Crystal record: Na10AgAuO4S2 (I4/mmm)

Na10AgAuO4S2 was derived from Na5CuO2S (P4/mmm) by replacing Cu by Au, then replacing 50% of the Au by Ag in an ordered pattern.

PBE: plane-wave DFT (GPAW), gave the structure
HSEsol: hybrid DFT (VASP), at the PBE geometry
MACE-MPA-0: machine-learned potential, relaxed for itself

Computing times, on virtual CPUs of a shared server
Method | k-points | One run
PBE (GPAW) | 3×3×3 | 4.2 min on 4 CPUs
r2SCAN+rVV10 (VASP) | 3×3×3 | not given
HSEsol (VASP) | 2×2×2 | not given
MACE-MPA-0 | n/a | under 1 s on 1 CPU
One run is the wall time to compute the 18-atom cell from scratch, at fixed geometry with those k-points, plus any analysis of its bands, orbitals and charges, which differs between methods.

The formation energy's elemental references include the S8 molecule.

The crystal is tetragonal (I4/mmm). Its primitive cell in extended XYZ format, in Å:
18
Lattice="4.5774 -4.5774 0 -4.5774 -4.5774 0 0 4.5774 -8.6287" pbc="T T T"
O 0 -4.577 -6.598
O 0 0 -6.587
O 0 -4.577 -2.042
O 0 0 -2.03
Na 0 -4.577 -4.319
Na 0 0 -4.309
Na 0 -6.87 -2.339
Na 0 -2.285 -2.339
Na 2.293 0 -6.289
Na -2.293 0 -6.289
Na 0 2.293 -6.289
Na 0 -2.293 -6.289
Na -2.293 -4.577 -2.339
Na 2.293 -4.577 -2.339
S 2.289 -2.289 -4.314
S -2.289 -2.289 -4.314
Ag 0 0 0
Au 0 -4.577 0

Property | PBE | HSEsol | MACE-MPA-0
Band gap (eV) | 1.91 | 3.03 | n/a
Formation energy (eV/atom) | −1.062 | n/a | −1.127
Volume per atom (Å³) | 20.09 | n/a | 20.41
Bulk modulus (GPa) | 37 | n/a | 33
Harmonic-mean electron mass (m_e) | 0.463 | n/a | n/a

In PBE the gap is indirect; the valence edge is mainly O p, Au d and S p.

At 0 K, PBE finds no imaginary vibration at the zone centre, though MACE-MPA-0 finds it unstable, with imaginary vibration at the zone centre (down to 26i cm⁻¹).